Relaxed structures: Zr2Ta5C7

One point defect at a time was put into Zr2Ta5C7: C vacancy (site 1 of 4); C vacancy (site 3 of 4); Zr-on-Ta antisite (site 3 of 3). The perfect cell has 28 atoms. Its lattice was held, and the atoms relaxed.

A neutral C vacancy (site 1 of 4) in Zr2Ta5C7 (P-1), 28-atom cell, relaxed in PBEsol:
27
Lattice="-0.5327 1.5907 -5.2481 0 6.3632 -0.0001 9.5369 -3.1816 0.0003" pbc="T T T"
Ta -0.436 4.776 -5.186
Zr 6.352 3.2 -4.476
Zr 6.368 -0.026 -4.446
C 1.561 1.594 -4.422
C 1.561 4.769 -4.436
Ta 3.761 1.602 -3.773
Ta 3.694 4.757 -3.786
C 8.518 0.001 -3.729
C 8.521 3.188 -3.718
Ta 1.019 3.172 -2.966
C 5.817 4.773 -2.979
Ta 1.078 6.373 -2.959
C 5.81 1.581 -2.947
Ta 7.982 -1.642 -2.318
C 3.207 0.001 -2.296
Ta 7.957 1.648 -2.336
C 3.197 3.179 -2.307
Ta 5.185 0 -1.53
C 0.472 1.601 -1.486
Ta 5.336 3.181 -1.481
C 0.467 4.762 -1.491
C 7.436 3.184 -0.806
Zr 2.629 1.591 -0.749
Zr 2.629 4.773 -0.748
C 4.773 -1.587 -0.015
C 4.768 1.587 -0.019
Ta 9.49 3.185 -0.005

A neutral C vacancy (site 3 of 4) in Zr2Ta5C7 (P-1), 28-atom cell, relaxed in PBEsol:
27
Lattice="-0.5327 1.5907 -5.2481 0 6.3632 -0.0001 9.5369 -3.1816 0.0003" pbc="T T T"
C 4.269 0.003 -5.234
C 4.233 3.177 -5.245
Zr 6.355 -0.004 -4.505
Zr 6.393 3.181 -4.496
C 1.559 1.594 -4.427
C 1.551 4.769 -4.43
Ta 3.716 1.587 -3.752
Ta 3.714 4.777 -3.752
C 8.516 3.182 -3.745
C 5.803 1.588 -2.957
Ta 1.125 3.183 -2.957
C 5.809 4.773 -2.954
Ta 1.012 6.366 -2.982
C 3.203 0.002 -2.299
C 3.168 3.18 -2.299
Ta 7.931 -1.647 -2.197
Ta 7.914 1.649 -2.224
Ta 5.341 0.002 -1.491
C 0.48 1.596 -1.51
Ta 5.266 3.176 -1.51
C 0.488 4.773 -1.501
C 7.433 -0.003 -0.814
C 7.435 3.178 -0.825
Zr 2.606 1.586 -0.734
Zr 2.652 4.781 -0.727
Ta -0.002 3.241 -0.103
Ta 0.027 6.303 -0.057

A neutral Zr-on-Ta antisite (site 3 of 3) in Zr2Ta5C7 (P-1), 28-atom cell, relaxed in PBEsol:
28
Lattice="-0.5327 1.5907 -5.2481 0 6.3632 -0.0001 9.5369 -3.1816 0.0003" pbc="T T T"
Ta 9.002 -1.589 -5.238
Ta 8.999 1.588 -5.226
Zr 6.372 0 -4.497
C 1.576 1.624 -4.466
Zr 6.356 3.182 -4.501
C 1.574 4.739 -4.466
Ta 3.714 1.595 -3.769
Ta 3.712 4.77 -3.765
C 8.514 -0.004 -3.73
C 8.479 3.185 -3.743
C 5.809 1.592 -2.951
Ta 1.052 3.18 -2.983
C 5.808 4.773 -2.951
Zr 1.059 6.362 -2.975
Ta 7.943 -1.588 -2.262
C 3.247 -0.004 -2.294
Ta 7.942 1.589 -2.259
C 3.204 3.185 -2.305
Ta 5.305 0 -1.492
C 0.469 1.621 -1.478
Ta 5.295 3.183 -1.493
C 0.467 4.742 -1.478
C 7.441 0 -0.802
Zr 2.643 1.594 -0.77
C 7.432 3.182 -0.806
Zr 2.638 4.769 -0.752
C 4.775 -1.591 -0.006
C 4.766 1.591 -0.01
